Li2LuBiTe4 (P2/m)

This crystal was modelled from Li2YBiTe4 (P2/m) by replacing Y by Lu.

Structure relaxed by HSE06 in our DFT code. Also run on that structure: SCAN (VASP). Relaxed separately: r2SCAN (our DFT code) and the machine-learned potential PET-MAD-S 1.6.

Computing times, on virtual CPUs of a shared AMD EPYC server
Method | k-points | One run
HSE06 (our DFT code) | 2×4×2 | 78 s on 1 CPU
r2SCAN (our DFT code) | 4×6×4 | 59 s on 1 CPU
SCAN (VASP) | 4×6×4 | not given
rMS-RPBEl (VASP) | 4×6×4 | not given
TPSSh (VASP) | 2×4×2 | not given
PET-MAD-S 1.6 | n/a | under 1 s on 1 CPU
One run is the wall time to compute the 8-atom cell from scratch, at fixed geometry with those k-points, plus any analysis of its bands, orbitals and charges, which differs between methods. Semilocal runs correct the energies, forces and stresses of HSE06 (our DFT code) for a coarse k-mesh, and a single run's time leaves them out.

Spin-orbit coupling is left out of the properties listed below, though the crystal holds Bi and Te. The HSE06 k-mesh is coarse, which can put its gap about 0.05 eV off.

Band gap (eV): HSE06 gives 1.78, r2SCAN gives 1.62, SCAN gives 1.37
Formation energy (eV/atom): HSE06 gives −1.015, r2SCAN gives −1.024, PET-MAD-S 1.6 gives −1.019
Volume per atom (Å³): HSE06 gives 28.65, r2SCAN gives 29.03, PET-MAD-S 1.6 gives 28.72
Bulk modulus (GPa): PET-MAD-S 1.6 gives 32
Harmonic-mean electron mass (m_e): SCAN gives 0.232
Harmonic-mean hole mass (m_e): r2SCAN gives 0.29, SCAN gives 0.27
Shear modulus (GPa): PET-MAD-S 1.6 gives 19
Debye temperature from elasticity (K): PET-MAD-S 1.6 gives 185
Highest TO phonon at Γ (cm⁻¹): HSE06 gives 200, r2SCAN gives 198, PET-MAD-S 1.6 gives 192

In HSE06 the gap is indirect.

At 0 K, HSE06 finds no imaginary vibration at the zone centre.

The crystal is monoclinic, P2/m (No. 10), with a = 7.476 Å, b = 4.323 Å, c = 7.528 Å, β = 109.6°. Its sites are Li 1a (0, 0, 0), 1f (0, 1/2, 1/2); Lu 1e (1/2, 1/2, 0); Te 2m (0.752, 0, 0.245), 2n (0.243, 1/2, 0.240); Bi 1g (1/2, 0, 1/2). Li has 6 Te at 3.01 to 3.08 Å; Lu has 6 Te at 3.05 Å; Bi has 6 Te at 3.10 to 3.11 Å.